Relaxed structures: Zn3Sb2

The crystal structure of Zn3Sb2 was changed from C2/m to P-3m1 or R-3c. The composition was held, and the atoms and the lattice relaxed within each structure's symmetry.

Zn3Sb2 (P-3m1), relaxed in r2SCAN (VASP):
{"group": "P-3m1", "cell": {"a": 4.214, "c": 7.197}, "sites": [["Sb", "2d", "1/3", "2/3", 0.7766], ["Zn", "1a", 0, 0, 0], ["Zn", "2d", "1/3", "2/3", 0.3979]]}

Zn3Sb2 (R-3c), relaxed in r2SCAN (VASP):
{"group": "R-3c", "cell": {"a": 6.736, "c": 16.963}, "sites": [["Sb", "12c", 0, 0, 0.1064], ["Zn", "18e", 0, 0.2343, 0.75]]}

Zn3Sb2 (R-3c), relaxed in PBEsol (VASP):
{"group": "R-3c", "cell": {"a": 6.707, "c": 16.479}, "sites": [["Sb", "12c", 0, 0, 0.1012], ["Zn", "18e", 0, 0.2303, 0.25]]}
